Ru2IrCo (C2/m)

Ru2IrCo was derived from Ru2IrAg (C2/m; itself made from RuIr by substitution) by replacing Ag by Co.

PBE: plane-wave DFT (VASP), gave the structure
SevenNet-0: machine-learned potential, relaxed for itself

Computing times, on virtual CPUs of a shared server
Method | k-points | One run
PBE (VASP) | 13×13×7 | 3.3 min on 4 CPUs
SevenNet-0 | n/a | under 1 s on 1 CPU
One run is the wall time to compute the 4-atom cell from scratch, at fixed geometry with those k-points, plus any analysis of its bands, orbitals and charges, which differs between methods.

The plasma energy is the unscreened one, from the bands' slopes on the Fermi surface, which was sampled on a fine grid of its own, and not on the k-mesh. It is not the plasmon's energy, which is shifted by transitions between bands. Among metals that have been measured, Drude fits to optical data mostly come within 10% of such values for simple and noble metals. They are up to about 40% lower for transition metals and their compounds, and lower still for strongly correlated ones. The mean over directions is a root mean square. Spin-orbit coupling can matter with Ir: in tests on metals with 5d elements, it lowered the plasma energy by 5% typically and 17% at most. Bulk Ru2IrCo was computed with parallel spins. At its relaxed geometry under PBE, the lower of two antiparallel starts ends about 15 meV per magnetic atom lower, so the moment, gap and stability given are not the ground state's.

Formation energy (eV/atom): PBE gives 0.084, SevenNet-0 gives 0.061
Spin moment per atom (μB): PBE gives 0.14
Volume per atom (Å³): PBE gives 13.23, SevenNet-0 gives 13.36
Drude plasma energy (mean over directions), in eV: PBE gives 7.44

It has no band gap in PBE, and the states at the Fermi level are mainly Ru d and Co d. In Quantum ESPRESSO, PBE gives a spin moment per atom of 0.20 μB.

At 0 K, SevenNet-0 finds it unstable against strain. In PBE it is unstable against its elements.

Monoclinic, C2/m (No. 12), with a = 8.819 Å, b = 2.672 Å, c = 4.561 Å, β = 100.1°
Ru 4i (0.249, 0, 0.743)
Co 2d (0, 1/2, 1/2)
Ir 2a (0, 0, 0)